Relaxed structures: TaNbCo6

In TaNbCo6, one Ta atom in 4 was replaced by Ti, Zr or W. All runs used one cell of 32 atoms, in which the atoms and the lattice relaxed.

TaNbCo6 (P4/mmm), relaxed in MS2 (VASP):
{"group": "P4/mmm", "cell": {"a": 3.587, "c": 7.178}, "sites": [["Co", "1c", 0.5, 0.5, 0], ["Co", "1d", 0.5, 0.5, 0.5], ["Co", "4i", 0, 0.5, 0.2498], ["Nb", "1b", 0, 0, 0.5], ["Ta", "1a", 0, 0, 0]]}

Ti substituting for Ta in TaNbCo6 (P4/mmm), 1 in 4, relaxed in PBE (VASP):
{"group": "I4/mmm", "cell": {"a": 7.249, "c": 14.491}, "sites": [["Co", "8f", 0.25, 0.25, 0.25], ["Co", "8h", 0.2484, 0.2484, 0], ["Co", "16n", 0, 0.2485, 0.1244], ["Co", "16n", 0, 0.25, 0.3749], ["Nb", "4d", 0, 0.5, 0.25], ["Nb", "4e", 0, 0, 0.2498], ["Ta", "2b", 0, 0, 0.5], ["Ta", "4c", 0, 0.5, 0], ["Ti", "2a", 0, 0, 0]]}

Zr substituting for Ta in TaNbCo6 (P4/mmm), 1 in 4, relaxed in PBE (VASP):
{"group": "I4/mmm", "cell": {"a": 7.283, "c": 14.56}, "sites": [["Co", "8f", 0.25, 0.25, 0.25], ["Co", "8h", 0.2464, 0.2464, 0.5], ["Co", "16n", 0, 0.2493, 0.3744], ["Co", "16n", 0, 0.2538, 0.1268], ["Nb", "4d", 0, 0.5, 0.25], ["Nb", "4e", 0, 0, 0.2491], ["Ta", "2b", 0, 0, 0.5], ["Ta", "4c", 0, 0.5, 0], ["Zr", "2a", 0, 0, 0]]}

W substituting for Ta in TaNbCo6 (P4/mmm), 1 in 4, relaxed in PBE (VASP):
{"group": "I4/mmm", "cell": {"a": 7.255, "c": 14.493}, "sites": [["Co", "8f", 0.25, 0.25, 0.25], ["Co", "8h", 0.2473, 0.2473, 0], ["Co", "16n", 0, 0.2472, 0.124], ["Co", "16n", 0, 0.2506, 0.3752], ["Nb", "4d", 0, 0.5, 0.25], ["Nb", "4e", 0, 0, 0.2509], ["Ta", "2b", 0, 0, 0.5], ["Ta", "4c", 0, 0.5, 0], ["W", "2a", 0, 0, 0]]}

W substituting for Ta in TaNbCo6 (P4/mmm), 1 in 4, relaxed in MS2 (VASP):
{"group": "I4/mmm", "cell": {"a": 7.165, "c": 14.34}, "sites": [["Co", "8f", 0.25, 0.25, 0.25], ["Co", "8h", 0.2477, 0.2477, 0], ["Co", "16n", 0, 0.2476, 0.1239], ["Co", "16n", 0, 0.2505, 0.3753], ["Nb", "4d", 0, 0.5, 0.25], ["Nb", "4e", 0, 0, 0.2508], ["Ta", "2b", 0, 0, 0.5], ["Ta", "4c", 0, 0.5, 0], ["W", "2a", 0, 0, 0]]}
